Relaxed structures: Mg2AsN3

In Mg2AsN3, every As atom was replaced by P or Sb. Each began in the structure of Mg2AsN3, and the atoms and the lattice relaxed within its symmetry.

Mg2AsN3 (Cmc21), relaxed in PBEsol+D3(BJ) (VASP):
{"group": "Cmc2_1", "cell": {"a": 9.904, "b": 5.728, "c": 4.988}, "sites": [["As", "4a", 0, 0.3326, 0.0027], ["Mg", "8b", 0.1663, 0.1629, 0.5055], ["N", "4a", 0, 0.3653, 0.6319], ["N", "8b", 0.1507, 0.187, 0.0899]]}

Mg2AsN3 (Cmc21), relaxed in vdW-DF3-opt1 (Quantum ESPRESSO):
{"group": "Cmc2_1", "cell": {"a": 9.966, "b": 5.769, "c": 5.094}, "sites": [["As", "4a", 0, 0.3324, 0.0034], ["Mg", "8b", 0.1664, 0.1626, 0.5016], ["N", "4a", 0, 0.3631, 0.6334], ["N", "8b", 0.1514, 0.1864, 0.0928]]}

Mg2PN3 (Cmc21), relaxed in vdW-DF3-opt1 (Quantum ESPRESSO):
{"group": "Cmc2_1", "cell": {"a": 9.732, "b": 5.661, "c": 4.737}, "sites": [["Mg", "8b", 0.1635, 0.1659, 0.5186], ["N", "4a", 0, 0.3885, 0.6442], ["N", "8b", 0.1413, 0.1961, 0.0723], ["P", "4a", 0, 0.3377, 0.9995]]}

Mg2SbN3 (Cmc21), relaxed in PBEsol+D3(BJ) (VASP):
{"group": "Cmc2_1", "cell": {"a": 10.213, "b": 5.862, "c": 5.305}, "sites": [["Mg", "8b", 0.1703, 0.1623, 0.5031], ["N", "4a", 0, 0.3441, 0.3838], ["N", "8b", 0.1618, 0.1734, 0.8929], ["Sb", "4a", 0, 0.3238, 0.9986]]}

Mg2SbN3 (Cmc21), relaxed in vdW-DF3-opt1 (Quantum ESPRESSO):
{"group": "Cmc2_1", "cell": {"a": 10.277, "b": 5.909, "c": 5.382}, "sites": [["Mg", "8b", 0.1703, 0.1622, 0.5047], ["N", "4a", 0, 0.3441, 0.3819], ["N", "8b", 0.1617, 0.1734, 0.8923], ["Sb", "4a", 0, 0.3238, 0.9985]]}

Mg2SbN3 (Cmc21), relaxed in rev-vdW-DF2 (CP2K):
{"group": "Cmc2_1", "cell": {"a": 10.386, "b": 6.001, "c": 5.477}, "sites": [["Mg", "8b", 0.1716, 0.1537, 0.4934], ["N", "4a", 0, 0.3397, 0.6183], ["N", "8b", 0.1622, 0.1779, 0.1091], ["Sb", "4a", 0, 0.3272, 0.0022]]}

Mg2SbN3 (Cmc21), held on the lattice of Mg2AsN3, relaxed in r2SCAN (our DFT code):
{"group": "Cmc2_1", "cell": {"a": 9.929, "b": 5.746, "c": 5.036}, "sites": [["Mg", "8b", 0.1706, 0.1631, 0.5032], ["N", "4a", 0, 0.3451, 0.6072], ["N", "8b", 0.1629, 0.1702, 0.1047], ["Sb", "4a", 0, 0.3211, 0.0024]]}

Mg2SbN3 (Cmc21), held on the lattice of Mg2AsN3, relaxed in PBEsol (our DFT code):
{"group": "Cmc2_1", "cell": {"a": 9.95, "b": 5.76, "c": 5.036}, "sites": [["Mg", "8b", 0.1705, 0.1629, 0.5038], ["N", "4a", 0, 0.3444, 0.606], ["N", "8b", 0.1631, 0.1702, 0.1045], ["Sb", "4a", 0, 0.3214, 0.003]]}

Mg2SbN3 (Cmc21), held on the lattice of Mg2AsN3, relaxed in vdW-DF3-opt1 (Quantum ESPRESSO):
{"group": "Cmc2_1", "cell": {"a": 9.966, "b": 5.769, "c": 5.094}, "sites": [["Mg", "8b", 0.1706, 0.163, 0.5016], ["N", "4a", 0, 0.343, 0.6068], ["N", "8b", 0.1638, 0.1694, 0.1066], ["Sb", "4a", 0, 0.3208, 0.0022]]}
